Relaxed structures: ScAlN2

Biaxial strain was applied to ScAlN2 in the (10-10) plane. Positive strain is tensile. Indices refer to the conventional cell of the ordered crystal (R3m). On the cubic axes of the simpler crystal in which Al and Sc aren't told apart, (10-10) is of the type {211}. The atoms and the rest of the lattice relaxed, so that the only stress is the imposed one.

ScAlN2 (R3m), -0.75% biaxial strain in the (10-10) plane, relaxed in PBEsol (Quantum ESPRESSO):
{"group": "Cm", "cell": {"a": 5.663, "b": 3.225, "c": 5.69, "beta": 109.82}, "sites": [["Al", "2a", 0.0009, 0, 0.0027], ["N", "2a", 0.1187, 0, 0.3552], ["N", "2a", 0.1314, 0.5, 0.8932], ["Sc", "2a", 0.4991, 0, 0.4989]]}

ScAlN2 (R3m), +0.75% biaxial strain in the (10-10) plane, relaxed in PBEsol (Quantum ESPRESSO):
{"group": "Cm", "cell": {"a": 5.592, "b": 3.273, "c": 5.731, "beta": 108.52}, "sites": [["Al", "2a", 0.4988, 0.5, 0.9964], ["N", "2a", 0.3694, 0, 0.1075], ["N", "2a", 0.3823, 0.5, 0.6459], ["Sc", "2a", 0.4996, 0, 0.5003]]}

ScAlN2 (R3m), +1.5% biaxial strain in the (10-10) plane, relaxed in PBEsol (Quantum ESPRESSO):
{"group": "Cm", "cell": {"a": 5.557, "b": 3.298, "c": 5.746, "beta": 107.71}, "sites": [["Al", "2a", 0.0017, 0, 0.0041], ["N", "2a", 0.1169, 0, 0.3537], ["N", "2a", 0.1309, 0.5, 0.8923], ["Sc", "2a", 0.0004, 0.5, 0.5]]}

ScAlN2 (R3m), +1.5% biaxial strain in the (10-10) plane, other dimensions held, relaxed in PBEsol (Quantum ESPRESSO):
{"group": "Cm", "cell": {"a": 5.627, "b": 3.298, "c": 5.787, "beta": 108.91}, "sites": [["Al", "2a", 0.4993, 0.5, 0.996], ["N", "2a", 0.3708, 0, 0.1077], ["N", "2a", 0.3816, 0.5, 0.6456], ["Sc", "2a", 0.4984, 0, 0.5008]]}
